Relaxed structures: SiGe

In SiGe, every Si atom was replaced by C or Sn. Each began in the structure of SiGe, and the atoms and the lattice relaxed within its symmetry.

SiGe (C2/m), relaxed in r2SCAN:
{"group": "C2/m", "cell": {"a": 13.01, "b": 3.926, "c": 6.792, "beta": 100.0}, "sites": [["Ge", "4i", 0.0956, 0.5, 0.5349], ["Ge", "4i", 0.1572, 0.5, 0.213], ["Si", "4i", 0.092, 0, 0.0279], ["Si", "4i", 0.1554, 0, 0.7238]]}

SiGe (C2/m), relaxed in PBEsol:
{"group": "C2/m", "cell": {"a": 12.997, "b": 3.922, "c": 6.784, "beta": 100.0}, "sites": [["Ge", "4i", 0.0957, 0.5, 0.5349], ["Ge", "4i", 0.1572, 0.5, 0.2127], ["Si", "4i", 0.0919, 0, 0.0278], ["Si", "4i", 0.1553, 0, 0.724]]}

CGe (C2/m), relaxed in r2SCAN:
{"group": "C2/m", "cell": {"a": 10.447, "b": 3.242, "c": 5.774, "beta": 97.65}, "sites": [["C", "4i", 0.0773, 0, 0.015], ["C", "4i", 0.1456, 0, 0.7884], ["Ge", "4i", 0.1097, 0.5, 0.5842], ["Ge", "4i", 0.1588, 0.5, 0.1882]]}

CGe (C2/m), relaxed in PBEsol:
{"group": "C2/m", "cell": {"a": 10.388, "b": 3.234, "c": 5.783, "beta": 97.34}, "sites": [["C", "4i", 0.0762, 0, 0.0139], ["C", "4i", 0.1452, 0, 0.7913], ["Ge", "4i", 0.1107, 0.5, 0.5857], ["Ge", "4i", 0.1585, 0.5, 0.188]]}
